Relaxed structures: TiPd2Ag

Films of TiPd2Ag with (100) faces were cut to different thicknesses. Each has the bulk's composition, and bare surfaces. Indices refer to the conventional cell of the ordered crystal (Pmmn). The in-plane lattice was held at the bulk's, and all atoms relaxed.

The (100) surface of TiPd2Ag (Pmmn), 4.6 Å film, relaxed in PBE (VASP):
8
Lattice="5.6679 0 0 0 4.8225 0 0 0 15.3102" pbc="T T F"
Ag 0 1.206 6.344
Pd 1.464 3.617 6.284
Pd 4.204 3.617 6.284
Ti 2.834 1.206 7.077
Ti 0 3.617 8.234
Pd 1.37 1.206 9.026
Pd 4.298 1.206 9.026
Ag 2.834 3.617 8.966

The (100) surface of TiPd2Ag (Pmmn), 6.9 Å film, relaxed in PBE (VASP):
12
Lattice="5.6679 0 0 0 4.8225 0 0 0 17.6204" pbc="T T F"
Ag 0 1.531 6.281
Pd 1.384 3.921 6.573
Pd 4.283 3.921 6.573
Ti 2.834 1.532 6.732
Pd 1.374 0.951 8.81
Pd 4.294 0.951 8.81
Ti 0 3.256 8.81
Ag 2.834 3.359 8.81
Ti 2.834 1.532 10.888
Pd 1.384 3.921 11.047
Pd 4.283 3.921 11.047
Ag 0 1.531 11.339

The (100) surface of TiPd2Ag (Pmmn), 9.2 Å film, relaxed in PBE (VASP):
16
Lattice="5.6679 0 0 0 4.8225 0 0 0 19.9306" pbc="T T F"
Ag 0 1.271 6.298
Pd 1.405 3.664 6.51
Pd 4.262 3.664 6.51
Ti 2.834 1.289 6.768
Ti 0 3.202 8.696
Pd 1.398 0.827 8.816
Pd 4.27 0.827 8.816
Ag 2.834 3.227 8.838
Ag 0 1.596 11.092
Pd 1.436 3.996 11.115
Pd 4.232 3.996 11.115
Ti 2.834 1.62 11.235
Ti 0 3.534 13.162
Pd 1.428 1.159 13.421
Pd 4.239 1.159 13.421
Ag 2.834 3.552 13.633
